Relaxed structures: Sr2HfSnO6

In Sr2HfSnO6, every Sn atom was replaced by Ti, Zr or Pb. Each began in the structure of Sr2HfSnO6, and the atoms and the lattice relaxed within its symmetry.

Sr2HfPbO6 (I4/m), held on the lattice of Sr2HfSnO6, relaxed in LDA:
{"group": "I4/m", "cell": {"a": 5.638, "c": 8.158}, "sites": [["Hf", "2a", 0, 0, 0], ["O", "4e", 0, 0, 0.2453], ["O", "8h", 0.1758, 0.6866, 0], ["Pb", "2b", 0, 0, 0.5], ["Sr", "4d", 0, 0.5, 0.25]]}
